Relaxed structures: SrVMnP2

In SrVMnP2, every Sr atom was replaced by Ca, Ba or La. Each began in the structure of SrVMnP2, and the atoms and the lattice relaxed within its symmetry.

SrVMnP2 (I-4m2), spin-polarized, relaxed in rVV10 (our DFT code) (doubtful):
{"group": "I-4m2", "cell": {"a": 3.821, "c": 12.644}, "sites": [["Mn", "2d", 0, 0.5, 0.75], ["P", "4e", 0, 0, 0.362], ["Sr", "2a", 0, 0, 0], ["V", "2c", 0, 0.5, 0.25]]}

SrVMnP2 (I-4m2), spin-polarized, relaxed in r2SCAN (our DFT code) (doubtful):
{"group": "I-4m2", "cell": {"a": 3.919, "c": 12.55}, "sites": [["Mn", "2d", 0, 0.5, 0.75], ["P", "4e", 0, 0, 0.3612], ["Sr", "2a", 0, 0, 0], ["V", "2c", 0, 0.5, 0.25]]}

CaVMnP2 (I-4m2), spin-polarized, relaxed in rVV10 (our DFT code) (doubtful):
{"group": "I-4m2", "cell": {"a": 3.773, "c": 11.933}, "sites": [["Ca", "2a", 0, 0, 0], ["Mn", "2d", 0, 0.5, 0.75], ["P", "4e", 0, 0, 0.3694], ["V", "2c", 0, 0.5, 0.25]]}

CaVMnP2 (I-4m2), spin-polarized, relaxed in r2SCAN (our DFT code) (doubtful):
{"group": "I-4m2", "cell": {"a": 3.859, "c": 11.867}, "sites": [["Ca", "2a", 0, 0, 0], ["Mn", "2d", 0, 0.5, 0.75], ["P", "4e", 0, 0, 0.3685], ["V", "2c", 0, 0.5, 0.25]]}

BaVMnP2 (I-4m2), spin-polarized, relaxed in rVV10 (our DFT code) (doubtful):
{"group": "I-4m2", "cell": {"a": 3.877, "c": 13.304}, "sites": [["Ba", "2a", 0, 0, 0], ["Mn", "2d", 0, 0.5, 0.75], ["P", "4e", 0, 0, 0.3544], ["V", "2c", 0, 0.5, 0.25]]}

BaVMnP2 (I-4m2), spin-polarized, relaxed in r2SCAN (our DFT code) (doubtful):
{"group": "I-4m2", "cell": {"a": 3.977, "c": 13.006}, "sites": [["Ba", "2a", 0, 0, 0], ["Mn", "2d", 0, 0.5, 0.75], ["P", "4e", 0, 0, 0.3493], ["V", "2c", 0, 0.5, 0.25]]}

LaVMnP2 (I-4m2), spin-polarized, relaxed in rVV10 (our DFT code) (doubtful):
{"group": "I-4m2", "cell": {"a": 3.802, "c": 12.293}, "sites": [["La", "2a", 0, 0, 0], ["Mn", "2d", 0, 0.5, 0.75], ["P", "4e", 0, 0, 0.365], ["V", "2c", 0, 0.5, 0.25]]}

LaVMnP2 (I-4m2), spin-polarized, relaxed in r2SCAN (our DFT code) (doubtful):
{"group": "I-4m2", "cell": {"a": 3.872, "c": 12.204}, "sites": [["La", "2a", 0, 0, 0], ["Mn", "2d", 0, 0.5, 0.75], ["P", "4e", 0, 0, 0.3673], ["V", "2c", 0, 0.5, 0.25]]}

LaVMnP2 (I-4m2), held on the lattice of SrVMnP2, spin-polarized, relaxed in PBEsol (VASP) (doubtful):
{"group": "I-4m2", "cell": {"a": 3.759, "c": 12.29}, "sites": [["La", "2a", 0, 0, 0], ["Mn", "2d", 0, 0.5, 0.75], ["P", "4e", 0, 0, 0.3644], ["V", "2c", 0, 0.5, 0.25]]}

LaVMnP2 (I-4m2), held on the lattice of SrVMnP2, spin-polarized, relaxed in rVV10 (our DFT code) (doubtful):
{"group": "I-4m2", "cell": {"a": 3.821, "c": 12.639}, "sites": [["La", "2a", 0, 0, 0], ["Mn", "2d", 0, 0.5, 0.75], ["P", "4e", 0, 0, 0.3638], ["V", "2c", 0, 0.5, 0.25]]}

LaVMnP2 (I-4m2), held on the lattice of SrVMnP2, spin-polarized, relaxed in r2SCAN (our DFT code) (doubtful):
{"group": "I-4m2", "cell": {"a": 3.918, "c": 12.553}, "sites": [["La", "2a", 0, 0, 0], ["Mn", "2d", 0, 0.5, 0.75], ["P", "4e", 0, 0, 0.3658], ["V", "2c", 0, 0.5, 0.25]]}
